Relaxed structures: Mg5La6Ag

Films of Mg5La6Ag were cut with (010) or (100) faces. Each has the bulk's composition, and bare surfaces. Indices refer to the conventional cell of the ordered crystal (Cmmm). On the cubic axes of the simpler crystal in which Mg and Ag aren't told apart, (010) is of the type {110} and (100) is of the type {110}. The in-plane lattice was held at the bulk's, and all atoms relaxed.

Mg5La6Ag (Cmmm), relaxed in PBEsol:
{"group": "Cmmm", "cell": {"a": 5.506, "b": 16.526, "c": 7.711}, "sites": [["Ag", "2c", 0, 0.5, 0.5], ["La", "4k", 0, 0, 0.2569], ["La", "8n", 0, 0.3375, 0.2515], ["Mg", "2b", 0, 0.5, 0], ["Mg", "4i", 0, 0.1691, 0], ["Mg", "4j", 0, 0.1737, 0.5]]}

The (010) surface of Mg5La6Ag (Cmmm), 16.5 Å film, relaxed in r2SCAN:
24
Lattice="7.8874 0 0 0 5.5892 0 0 0 26.9809" pbc="T T F"
La 2.072 0 6.494
La 5.815 0 6.494
Mg 3.944 2.795 6.51
Mg 0 2.795 6.743
Ag 3.944 0 9.041
Mg 0 0 9.083
La 2.064 2.795 9.456
La 5.824 2.795 9.456
La 1.975 0 11.87
La 5.913 0 11.87
Mg 0 2.795 12.282
Mg 3.944 2.795 12.38
Mg 3.944 0 14.601
Mg 0 0 14.698
La 1.975 2.795 15.11
La 5.913 2.795 15.11
La 2.064 0 17.525
La 5.824 0 17.525
Mg 0 2.795 17.898
Ag 3.944 2.795 17.94
Mg 0 0 20.238
Mg 3.944 0 20.47
La 2.072 2.795 20.487
La 5.815 2.795 20.487

The (010) surface of Mg5La6Ag (Cmmm), 16.5 Å film, relaxed in PBEsol:
24
Lattice="7.7103 0 0 0 5.5064 0 0 0 26.9809" pbc="T T F"
La 1.988 0 6.571
La 5.722 0 6.571
Mg 3.855 2.753 6.658
Mg 0 2.753 6.846
Ag 3.855 0 9.049
Mg 0 0 9.158
La 2.023 2.753 9.532
La 5.687 2.753 9.532
La 1.956 0 11.877
La 5.754 0 11.877
Mg 0 2.753 12.315
Mg 3.855 2.753 12.397
Mg 3.855 0 14.584
Mg 0 0 14.665
La 1.956 2.753 15.104
La 5.754 2.753 15.104
La 2.023 0 17.449
La 5.687 0 17.449
Mg 0 2.753 17.823
Ag 3.855 2.753 17.932
Mg 0 0 20.134
Mg 3.855 0 20.322
La 1.988 2.753 20.41
La 5.722 2.753 20.41

The (100) surface of Mg5La6Ag (Cmmm), 8.2 Å film, relaxed in r2SCAN:
36
Lattice="16.7827 0 0 0 7.8874 0 0 0 18.4989" pbc="T T F"
Mg 0 0 6.345
Mg 5.481 3.944 6.352
Mg 11.302 3.944 6.352
La 2.678 2.019 6.513
La 14.105 2.019 6.513
La 2.678 5.868 6.513
La 14.105 5.868 6.513
Mg 5.527 0 6.586
Mg 11.255 0 6.586
La 8.391 2.064 6.64
La 8.391 5.824 6.64
Ag 0 3.944 6.971
Mg 2.913 0 9.249
Mg 8.391 0 9.249
Mg 13.87 0 9.249
La 0 1.908 9.249
La 5.643 2.059 9.249
La 11.14 2.059 9.249
Mg 2.779 3.944 9.249
Ag 8.391 3.944 9.249
Mg 14.003 3.944 9.249
La 5.643 5.829 9.249
La 11.14 5.829 9.249
La 0 5.979 9.249
Ag 0 3.944 11.528
Mg 5.527 0 11.913
Mg 11.255 0 11.913
La 8.391 2.064 11.859
La 8.391 5.824 11.859
La 2.678 2.019 11.986
La 14.105 2.019 11.986
La 2.678 5.868 11.986
La 14.105 5.868 11.986
Mg 5.481 3.944 12.147
Mg 11.302 3.944 12.147
Mg 0 0 12.154

The (100) surface of Mg5La6Ag (Cmmm), 8.2 Å film, relaxed in PBEsol:
36
Lattice="16.5258 0 0 0 7.7103 0 0 0 18.4989" pbc="T T F"
Mg 0 0 6.369
Mg 5.413 3.855 6.379
Mg 11.113 3.855 6.379
La 2.638 1.975 6.549
La 13.888 1.975 6.549
La 2.638 5.735 6.549
La 13.888 5.735 6.549
Mg 5.442 0 6.597
Mg 11.084 0 6.597
La 8.263 2.003 6.665
La 8.263 5.707 6.665
Ag 0 3.855 6.991
Mg 2.87 0 9.249
Mg 8.263 0 9.249
Mg 13.655 0 9.249
La 0 1.846 9.249
La 5.557 2.013 9.249
La 10.969 2.013 9.249
Mg 2.726 3.855 9.249
Ag 8.263 3.855 9.249
Mg 13.8 3.855 9.249
La 5.557 5.697 9.249
La 10.969 5.697 9.249
La 0 5.864 9.249
Ag 0 3.855 11.508
La 8.263 2.003 11.833
La 8.263 5.707 11.833
Mg 5.442 0 11.902
Mg 11.084 0 11.902
La 2.638 1.975 11.95
La 13.888 1.975 11.95
La 2.638 5.735 11.95
La 13.888 5.735 11.95
Mg 0 0 12.13
Mg 5.413 3.855 12.12
Mg 11.113 3.855 12.12
